Computed properties of LaNiCoSn2 (P4/nmm)

This crystal was modelled from LaNiRhSn2 (P4/nmm) by replacing Rh by Co.

The geometry is from r2SCAN (VASP, 450 eV cutoff) under symmetry constraints. Single-point runs followed with LDA (GPAW). Values from PBEsol (VASP) and the machine-learned potential PET-OMat-S follow a separate relaxation.

Computing times, on virtual CPUs of a shared Intel Xeon server
Method | k-points | One run
r2SCAN (VASP) | 7×7×3 | not given
PBEsol (VASP) | 7×7×3 | not given
LDA (GPAW) | 7×7×3 | 5.4 min on 4 CPUs
r2SCAN+SOC (VASP) | 7×7×3 | not given
r2SCAN+rVV10 (VASP) | 7×7×3 | not given
PET-OMat-S | n/a | under 1 s on 1 CPU
PBEsol+DMFT (w2dynamics) | 8×8×4 | not given
One run is the wall time to compute the 10-atom cell from scratch, at fixed geometry with those k-points, plus any analysis of its bands, orbitals and charges, which differs between methods. DMFT's k-points and times are for primitive cells, which can have fewer atoms, and one run covers its bands and all the iterations of its loop.

r2SCAN tends to overstate a metal's moments. The density of states is a broadened average over interpolated bands, and can be 20% or more from the value at the Fermi level itself. Bulk LaNiCoSn2 was computed with parallel spins. At its relaxed geometry under PBEsol, one antiparallel start ends about 35 meV per magnetic atom higher, and no other order was tried. That test may not hold for r2SCAN, which finds much larger moments.

The crystal is tetragonal (P4/nmm). Its primitive cell in extended XYZ format, in Å:
10
Lattice="-4.4964 0 0 0 -4.4964 0 0 0 10.1119" pbc="T T T"
Ni -2.248 0 6.328
Ni 0 -2.248 3.784
Co 0 0 0
Co -2.248 -2.248 0
Sn 0 0 5.056
Sn -2.248 -2.248 5.056
Sn -2.248 0 8.878
Sn 0 -2.248 1.234
La -2.248 0 2.374
La 0 -2.248 7.738

Property | Method and value
Formation energy (eV/atom) | r2SCAN gives −0.468, PBEsol gives −0.510, PET-OMat-S gives −0.467
Spin moment per atom (μB) | r2SCAN gives 0.20, PBEsol gives 0.10, LDA gives 0.12
Volume per atom (Å³) | r2SCAN gives 20.44, PBEsol gives 19.67, PET-OMat-S gives 20.54
Density of states at E_F (states/eV per atom) | r2SCAN gives 0.68, PBEsol gives 0.70, LDA gives 0.74

It has no band gap in r2SCAN, and the states at the Fermi level are mainly Co d and Ni d. Dynamical mean-field theory (PBEsol+DMFT in w2dynamics; U = 7.3 eV and J = 0.88 eV on Co d; U = 8.5 eV and J = 0.93 eV on Ni d; no 4f states) describes the paramagnet at 600 K. Such results depend on U and J. The paramagnet is a Fermi liquid. It has a mass enhancement of 1.7 and no large unscreened d moment.

At 0 K, PET-OMat-S finds almost no stiffness against one strain.